Relaxed structures: Pt3TeS3Se2

One point defect at a time was put into Pt3TeS3Se2: S-on-Se antisite (site 1 of 2); S-on-Pt antisite (next to 3 S, 1 Se and 2 Te). The perfect cell has 27 atoms. Its lattice was held, and the atoms relaxed.

Pt3TeS3Se2 (Cm), relaxed in PBE+D3(BJ) (VASP):
{"group": "Cm", "cell": {"a": 11.452, "b": 3.73, "c": 8.006, "beta": 91.9}, "sites": [["Pt", "2a", 0.1166, 0, 0.2187], ["Pt", "2a", 0.2799, 0.5, 0.546], ["Pt", "2a", 0.4494, 0, 0.8891], ["S", "2a", 0.1453, 0.5, 0.0289], ["S", "2a", 0.3106, 0, 0.3517], ["S", "2a", 0.471, 0.5, 0.6931], ["Se", "2a", 0.078, 0.5, 0.4181], ["Se", "2a", 0.4147, 0.5, 0.0908], ["Te", "2a", 0.2345, 0, 0.7636]]}

A neutral S-on-Se antisite (site 1 of 2) in Pt3TeS3Se2 (Cm), 27-atom cell, relaxed in PBE+D3(BJ) (VASP):
27
Lattice="5.7131 -5.5945 0.3872 -5.7131 -5.5945 -0.3872 0.8064 0 -7.9653" pbc="T T T"
Pt 1.289 -9.354 -7.057
Pt 1.303 -5.595 -7.057
Pt 1.289 -1.835 -7.057
Te -2.064 -7.448 -6.274
Te -2.064 -3.741 -6.274
S -4.829 -5.595 -5.867
Te 3.651 -5.595 -5.877
S 0.91 -7.482 -5.527
S 0.91 -3.707 -5.527
Pt -2.757 -5.595 -4.563
Pt 2.969 -7.466 -4.183
Pt 2.969 -3.723 -4.183
Se -0.542 -9.328 -3.382
Se -0.552 -5.595 -3.392
Se -0.542 -1.861 -3.382
S -3.265 -7.462 -3.043
S -3.265 -3.727 -3.043
S 2.489 -5.595 -2.65
Pt -1.155 -7.46 -1.834
Pt -1.155 -3.729 -1.834
Pt 4.576 -5.595 -1.417
S -4.792 -5.595 -0.966
Se 1.051 -7.474 -0.665
Se 1.051 -3.715 -0.665
S -1.651 -9.314 -0.341
S -1.634 -5.595 -0.345
S -1.651 -1.875 -0.341

A neutral S-on-Pt antisite (next to 3 S, 1 Se and 2 Te) in Pt3TeS3Se2 (Cm), 27-atom cell, relaxed in PBE+D3(BJ) (VASP):
27
Lattice="5.7131 -5.5945 0.3872 -5.7131 -5.5945 -0.3872 0.8064 0 -7.9653" pbc="T T T"
Pt 1.299 -9.332 -7.045
Pt 1.274 -5.595 -7.033
Pt 1.299 -1.857 -7.045
Te -2.048 -7.45 -6.267
Te -2.048 -3.739 -6.267
S -4.96 -5.595 -5.965
Te 3.649 -5.595 -5.889
S 0.899 -7.468 -5.499
S 0.899 -3.721 -5.499
S -2.744 -5.595 -4.57
Pt 2.964 -7.467 -4.171
Pt 2.964 -3.722 -4.171
Se -0.537 -9.342 -3.39
Se -0.533 -5.595 -3.415
Se -0.537 -1.847 -3.39
S -3.29 -7.584 -2.945
S -3.29 -3.605 -2.945
S 2.437 -5.595 -2.683
Pt -1.149 -7.464 -1.846
Pt -1.149 -3.725 -1.846
Pt 4.553 -5.595 -1.444
Se -4.664 -5.595 -1.065
Se 1.069 -7.452 -0.663
Se 1.069 -3.737 -0.663
S -1.628 -5.595 -0.367
S -1.628 -9.299 -0.331
S -1.628 -1.89 -0.331
